Monoclinic Sr2Mo3WS12 from first principles

Sr2Mo3WS12 was built from SrW2O6 (C2/m) by replacing O by S, then replacing 75% of the W by Mo in an ordered pattern.

How was it computed?
r2SCAN: meta-GGA DFT (VASP), gave the structure
HSE06: hybrid DFT (VASP), at the r2SCAN geometry

Computing times, on virtual CPUs of a shared AMD EPYC server
Method | k-points | One run
r2SCAN (VASP) | 4×3×3 | 6 min on 4 CPUs
mBEEF (VASP) | 4×3×3 | 11 min on 2 CPUs
HSE06 (VASP) | 2×2×2 | 6 min on 16 CPUs
One run is the wall time to compute the 18-atom cell from scratch, at fixed geometry with those k-points, plus any analysis of its bands, orbitals and charges, which differs between methods.

A machine-learned potential finds that this structure, once disturbed, distorts and gains at least 8 meV per atom. Spin-orbit coupling is left out of the properties listed below, though the crystal holds W. The formation energy's elemental references include the S8 molecule.

What does the calculation predict?
Property | Method and value
Band gap (eV) | r2SCAN gives 0.63, HSE06 gives 1.15
Formation energy (eV/atom) | r2SCAN gives −0.964
Volume per atom (Å³) | r2SCAN gives 23.74
Harmonic-mean electron mass (m_e) | r2SCAN gives 0.512

In r2SCAN the gap is direct in this ordered cell; the valence edge is mainly S p and Mo d; the conduction edge is mainly Mo d. PBEsol in the program VASP disagrees on the harmonic-mean electron mass, giving 0.370 m_e.

What is known of its stability?
At 0 K, the machine-learned potential PET-OMAD-S finds it unstable, with imaginary vibration at the zone centre (down to 26i cm⁻¹).

Where are the atoms?
{"space_group": "C2 (No. 5)", "abc_angstrom": [13.997, 10.762, 5.934], "angles": [90, 107.07, 90], "sites": [["S", "4c", 0.121, 0.7515, 0.2279], ["S", "4c", 0.1217, 0.2495, 0.7244], ["S", "4c", 0.4033, 0.4384, 0.2439], ["S", "4c", 0.0959, 0.4402, 0.257], ["S", "4c", 0.4037, 0.0599, 0.2423], ["S", "4c", 0.0946, 0.0606, 0.253], ["Sr", "4c", 0.2494, 0.2496, 0.2491], ["Mo", "2a", 0, 0.618, 0], ["Mo", "2b", 0, 0.118, 0.5], ["W", "2a", 0, 0.8827, 0], ["Mo", "2b", 0, 0.3818, 0.5]]}